Relaxed structures: CaBr2

In CaBr2, a fraction x of the Br atoms was replaced by I. Every composition used one cell of 12 atoms with 8 of these sites, and the atoms and the lattice relaxed.

CaBr2 (Pnnm), relaxed in r2SCAN (VASP):
{"group": "Pnnm", "cell": {"a": 6.587, "b": 6.936, "c": 4.343}, "sites": [["Br", "4g", 0.2371, 0.8385, 0.5], ["Ca", "2a", 0, 0, 0]]}

Ca4IBr7 (Cm), relaxed in PBEsol (VASP):
{"group": "Cm", "cell": {"a": 13.153, "b": 8.659, "c": 9.43, "beta": 132.67}, "sites": [["Br", "2a", 0.1939, 0.5, 0.6469], ["Br", "2a", 0.2064, 0, 0.6761], ["Br", "2a", 0.3059, 0.5, 0.3408], ["Br", "4b", 0.0398, 0.2504, 0.841], ["Br", "4b", 0.4573, 0.2507, 0.1551], ["Ca", "2a", 0.0069, 0.5, 0.0082], ["Ca", "2a", 0.4843, 0.5, 0.9799], ["Ca", "4b", 0.0073, 0.2433, 0.5049], ["I", "2a", 0.294, 0, 0.3462]]}

Ca4I5Br3 (Cm), relaxed in PBEsol (VASP):
{"group": "Cm", "cell": {"a": 13.814, "b": 8.927, "c": 9.641, "beta": 131.44}, "sites": [["Br", "2a", 0.0248, 0.5, 0.3342], ["Br", "2a", 0.4668, 0.5, 0.6579], ["Br", "2a", 0.4688, 0, 0.6731], ["Ca", "2a", 0.0004, 0, 0.9845], ["Ca", "2a", 0.4985, 0, 0.0064], ["Ca", "4b", 0.4981, 0.2425, 0.5066], ["I", "2a", 0.0443, 0, 0.3424], ["I", "4b", 0.2028, 0.2529, 0.1632], ["I", "4b", 0.2973, 0.2525, 0.8311]]}

Ca2I3Br (C2/m), relaxed in PBEsol (VASP):
{"group": "C2/m", "cell": {"a": 13.906, "b": 8.957, "c": 9.87, "beta": 132.11}, "sites": [["Br", "4i", 0.2191, 0.5, 0.1562], ["Ca", "4e", 0.25, 0.25, 0], ["Ca", "4i", 0.2497, 0.5, 0.4768], ["I", "4i", 0.2043, 0, 0.1647], ["I", "8j", 0.0477, 0.2535, 0.3388]]}
